Relaxed structures: CaLaAsSe

One point defect at a time was put into CaLaAsSe: Ca vacancy; La-on-Ca antisite; Se vacancy. The perfect cell has 28 atoms. Its lattice was held, and the atoms relaxed.

CaLaAsSe (R3m), relaxed in r2SCAN:
{"group": "R3m", "cell": {"a": 4.333, "c": 20.951}, "sites": [["As", "3a", 0, 0, 0.2523], ["Ca", "3a", 0, 0, 0], ["La", "3a", 0, 0, 0.5077], ["Se", "3a", 0, 0, 0.7511]]}

CaLaAsSe (R3m), relaxed in PBEsol:
{"group": "R3m", "cell": {"a": 4.282, "c": 20.619}, "sites": [["As", "3a", 0, 0, 0.7476], ["Ca", "3a", 0, 0, 0.9997], ["La", "3a", 0, 0, 0.4928], ["Se", "3a", 0, 0, 0.2488]]}

A neutral Ca vacancy in CaLaAsSe (R3m), 28-atom cell, spin-polarized, relaxed in r2SCAN:
{"group": "R3", "cell": {"a": 11.463, "c": 20.951}, "sites": [["As", "3a", 0, 0, 0.7486], ["As", "9b", 0.0507, 0.239, 0.4145], ["As", "9b", 0.1409, 0.7164, 0.7471], ["Ca", "9b", 0.0446, 0.2374, 0.6661], ["Ca", "9b", 0.1454, 0.7169, 0.9991], ["La", "3a", 0, 0, 0.492], ["La", "9b", 0.0491, 0.2396, 0.1589], ["La", "9b", 0.1476, 0.7164, 0.4969], ["Se", "3a", 0, 0, 0.2478], ["Se", "9b", 0.0484, 0.2471, 0.9132], ["Se", "9b", 0.1419, 0.7128, 0.2491]]}

A neutral Ca vacancy in CaLaAsSe (R3m), 28-atom cell, spin-polarized, relaxed in PBEsol:
{"group": "R3", "cell": {"a": 11.329, "c": 20.619}, "sites": [["As", "3a", 0, 0, 0.7484], ["As", "9b", 0.0507, 0.239, 0.4142], ["As", "9b", 0.1394, 0.7166, 0.7472], ["Ca", "9b", 0.0452, 0.2375, 0.6657], ["Ca", "9b", 0.145, 0.7166, 0.9988], ["La", "3a", 0, 0, 0.4929], ["La", "9b", 0.0489, 0.2387, 0.1587], ["La", "9b", 0.1465, 0.7155, 0.4976], ["Se", "3a", 0, 0, 0.2474], ["Se", "9b", 0.0482, 0.2469, 0.9136], ["Se", "9b", 0.1424, 0.7133, 0.249]]}

A neutral La-on-Ca antisite in CaLaAsSe (R3m), 28-atom cell, relaxed in r2SCAN:
{"group": "R3", "cell": {"a": 11.463, "c": 20.951}, "sites": [["As", "3a", 0, 0, 0.7474], ["As", "9b", 0.047, 0.2379, 0.414], ["As", "9b", 0.1441, 0.7147, 0.7468], ["Ca", "9b", 0.0456, 0.236, 0.6668], ["Ca", "9b", 0.1437, 0.7129, 0.0002], ["La", "3a", 0, 0, 0.4928], ["La", "3a", 0, 0, 0.9997], ["La", "9b", 0.0493, 0.24, 0.1607], ["La", "9b", 0.1432, 0.7155, 0.4921], ["Se", "3a", 0, 0, 0.2489], ["Se", "9b", 0.0485, 0.2407, 0.9149], ["Se", "9b", 0.1419, 0.7131, 0.249]]}

A neutral La-on-Ca antisite in CaLaAsSe (R3m), 28-atom cell, relaxed in PBEsol:
{"group": "R3", "cell": {"a": 11.329, "c": 20.619}, "sites": [["As", "3a", 0, 0, 0.7473], ["As", "9b", 0.047, 0.2379, 0.414], ["As", "9b", 0.1443, 0.7149, 0.7468], ["Ca", "9b", 0.0457, 0.2363, 0.6664], ["Ca", "9b", 0.1435, 0.713, 0.9999], ["La", "3a", 0, 0, 0.4934], ["La", "3a", 0, 0, 0.9991], ["La", "9b", 0.0495, 0.2397, 0.1611], ["La", "9b", 0.1434, 0.7156, 0.4927], ["Se", "3a", 0, 0, 0.2488], ["Se", "9b", 0.0487, 0.2408, 0.9148], ["Se", "9b", 0.1418, 0.713, 0.2489]]}

A neutral Se vacancy in CaLaAsSe (R3m), 28-atom cell, spin-polarized, relaxed in r2SCAN:
{"group": "R3", "cell": {"a": 11.463, "c": 20.951}, "sites": [["As", "3a", 0, 0, 0.4614], ["As", "9b", 0.0473, 0.2364, 0.1263], ["As", "9b", 0.1455, 0.7155, 0.463], ["Ca", "3a", 0, 0, 0.715], ["Ca", "9b", 0.047, 0.237, 0.3808], ["Ca", "9b", 0.1346, 0.7159, 0.7164], ["La", "3a", 0, 0, 0.2069], ["La", "9b", 0.0496, 0.2457, 0.8718], ["La", "9b", 0.1429, 0.7129, 0.2074], ["Se", "9b", 0.0487, 0.24, 0.6298], ["Se", "9b", 0.1423, 0.7153, 0.9631]]}

A neutral Se vacancy in CaLaAsSe (R3m), 28-atom cell, spin-polarized, relaxed in PBEsol:
{"group": "R3", "cell": {"a": 11.329, "c": 20.619}, "sites": [["As", "3a", 0, 0, 0.4614], ["As", "9b", 0.0474, 0.2365, 0.1265], ["As", "9b", 0.1454, 0.7153, 0.4629], ["Ca", "3a", 0, 0, 0.7144], ["Ca", "9b", 0.0472, 0.2371, 0.3805], ["Ca", "9b", 0.1355, 0.7159, 0.7159], ["La", "3a", 0, 0, 0.2076], ["La", "9b", 0.0496, 0.2456, 0.8723], ["La", "9b", 0.1428, 0.7129, 0.208], ["Se", "9b", 0.0485, 0.2399, 0.6296], ["Se", "9b", 0.1424, 0.7153, 0.963]]}
